Trigonal LaSc2NS2 from first principles

This crystal was modelled from LaSc2NO2 (P-3m1) by replacing O by S.

How was it computed?
Our DFT code relaxed the cell in r2SCAN, with our DFT code's soft PAW datasets, plane waves to 500 eV, Gaussian smearing of 0.1 eV. A copy was also relaxed with the hybrid HSE06 (our DFT code) and PBEsol (our DFT code).

Computing times, on virtual CPUs of a shared AMD EPYC server
Method | k-points | One run
r2SCAN (our DFT code) | 13×13×5 | 49 s on 1 CPU
PBEsol (our DFT code) | 13×13×5 | 36 s on 1 CPU
mBEEF (VASP) | 13×13×5 | not given
r2SCAN (our DFT code, second run) | 13×13×5 | 36 s on 1 CPU
HSE06 (our DFT code) | 11×11×4 | 49 s on 4 CPUs
HISS (our DFT code) | 11×11×4 | 45 s on 4 CPUs
One run is the wall time to compute the 6-atom cell from scratch, at fixed geometry with those k-points, plus any analysis of its bands, orbitals and charges, which differs between methods.

The formation energy's elemental references include the S8 molecule. HSE06 tends to make a metal's bands too wide and its moments too large, so a GGA is often nearer to measurement. The density of states is a broadened average over interpolated bands, and can be 20% or more from the value at the Fermi level itself.

What does the calculation predict?
Formation energy (eV/atom): r2SCAN gives −2.078, HSE06 gives −1.984, PBEsol gives −1.954
Volume per atom (Å³): r2SCAN gives 17.48, HSE06 gives 17.29, PBEsol gives 16.86
Bulk modulus (GPa): HSE06 gives 118, PBEsol gives 120
Density of states at E_F (states/eV per atom): r2SCAN gives 0.34, HSE06 gives 0.26, PBEsol gives 0.34
Shear modulus (GPa): HSE06 gives 71, PBEsol gives 70
Debye temperature from elasticity (K): HSE06 gives 485, PBEsol gives 482

It has no band gap in r2SCAN, and the states at the Fermi level are mainly Sc d and La d. It has none in HSE06 or HISS either.

What is known of its stability?
At 0 K, r2SCAN finds no imaginary vibration at the zone centre.

Where are the atoms?
The crystal is trigonal (P-3m1). Its primitive cell in fractional coordinates:
a, b, c = 3.522, 3.522, 9.764 Å; α, β, γ = 90°, 90°, 120°
N 0 0 0.5
S 0.3333 0.6667 0.7847
S 0.6667 0.3333 0.2153
Sc 0.3333 0.6667 0.3773
Sc 0.6667 0.3333 0.6227
La 0 0 0